Computed properties of Pb3HgS3Te (Pmm2)

This crystal was derived from Cd3HgS3Te (Pmm2; itself made from CdS by substitution) by replacing Cd by Mg, then replacing Mg by Pb.

The geometry is from r2SCAN (our DFT code, 500 eV cutoff) under symmetry constraints. Values from the hybrid HSE06 (our DFT code) and PBEsol (our DFT code) follow a separate relaxation.

Computing times, on virtual CPUs of a shared AMD EPYC server
Method | k-points | One run
r2SCAN (our DFT code) | 6×6×2 | 57 s on 1 CPU
r2SCAN (VASP) | 6×6×2 | not given
PBEsol (our DFT code) | 6×6×2 | 37 s on 1 CPU
rSCAN (VASP) | 6×6×2 | not given
HLE17 (VASP) | 6×6×2 | not given
M08-HX (VASP) | 3×3×1 | not given
HSE06 (our DFT code) | 6×6×2 | 2.1 min on 2 CPUs
One run is the wall time to compute the 8-atom cell from scratch, at fixed geometry with those k-points, plus any analysis of its bands, orbitals and charges, which differs between methods.

The cell's proportions changed by 78% as it relaxed. A machine-learned potential finds that this structure, once disturbed, distorts and gains at least 10 meV per atom. Spin-orbit coupling is left out of the properties listed below, though the crystal holds Hg, Pb and Te. The formation energy's elemental references include the S8 molecule.

Property | Method and value
Band gap (eV) | r2SCAN gives 0.00, HSE06 gives 0.34, PBEsol gives 0.00
Formation energy (eV/atom) | r2SCAN gives −0.466, HSE06 gives −0.389, PBEsol gives −0.358
Volume per atom (Å³) | r2SCAN gives 28.52, HSE06 gives 28.73, PBEsol gives 27.10
Harmonic-mean electron mass (m_e) | HSE06 gives 0.298
Harmonic-mean hole mass (m_e) | HSE06 gives 0.16
Highest TO phonon at Γ (cm⁻¹) | r2SCAN gives 206, PBEsol gives 193

It has no band gap in r2SCAN.

At 0 K, r2SCAN finds it unstable, with imaginary vibration at the zone centre (down to 27i cm⁻¹), though PBEsol finds no imaginary vibration at the zone centre.

The crystal is orthorhombic (Pmm2). Its primitive cell in POSCAR format:
Pb3HgS3Te
1.0
5.8668 0 0
0 4.33 0
0 0 8.9817
S Pb Te Hg
3 3 1 1
Direct
0.5 0 0.5952
0.5 0 0.0773
0 0.5 0.8363
0 0 0.0459
0.5 0.5 0.7929
0 0 0.583
0 0.5 0.3318
0.5 0.5 0.2375

Hg has 2 S at 2.60 and 2 Te at 3.05 Å.